Crystal record: BaAu4S6 (R-3m)

This crystal was built from BeCu4O6 (R-3m; itself made from MgAg4O6 by substitution) by replacing Cu by Au, then replacing O by S, then replacing Be by Ba.

How was it computed?
GPAW relaxed the cell in PBE, with GPAW's PBE PAW data sets, plane waves to 550 eV, Gaussian smearing of 0.1 eV. A copy was also relaxed with the machine-learned potential PET-MAD-S 1.6.

Computing times, on virtual CPUs of a shared server
Method | k-points | One run
PBE (GPAW) | 5×5×5 | 2.7 min on 4 CPUs
PET-MAD-S 1.6 | n/a | under 1 s on 1 CPU
One run is the wall time to compute the 11-atom cell from scratch, at fixed geometry with those k-points, plus any analysis of its bands, orbitals and charges, which differs between methods.

The cell's proportions changed by 27% as it relaxed. A machine-learned potential finds that this structure, once disturbed, distorts and gains at least 37 meV per atom. The density of states is a broadened average over interpolated bands, and can be 20% or more from the value at the Fermi level itself. The orbitals' densities at the program's own Fermi level add up to more than the PBE density of states. Two such values in three are over 10% too low, and some by half. The formation energy's elemental references include the S8 molecule.

What does the calculation predict?
Formation energy (eV/atom): PBE gives −0.296, PET-MAD-S 1.6 gives −0.407
Volume per atom (Å³): PBE gives 33.93, PET-MAD-S 1.6 gives 33.16
Density of states within 0.4 eV of E_F (states/eV per atom): PBE gives 0.55

It has no band gap in PBE, and the states at the Fermi level are mainly Au d and S p.

What is known of its stability?
At 0 K, PET-MAD-S 1.6 finds it unstable against strain.

Where are the atoms?
data_BaAu4S6
_symmetry_space_group_name_H-M 'R-3m'
_symmetry_Int_Tables_number 166
_cell_length_a 7.829
_cell_length_b 7.829
_cell_length_c 21.098
_cell_angle_alpha 90
_cell_angle_beta 90
_cell_angle_gamma 120
loop_
_atom_site_label
_atom_site_fract_x
_atom_site_fract_y
_atom_site_fract_z
Ba1 0 0 0.5
S1 0.1816 0.3632 0.051
Au1 0 0.5 0
Au2 0 0 0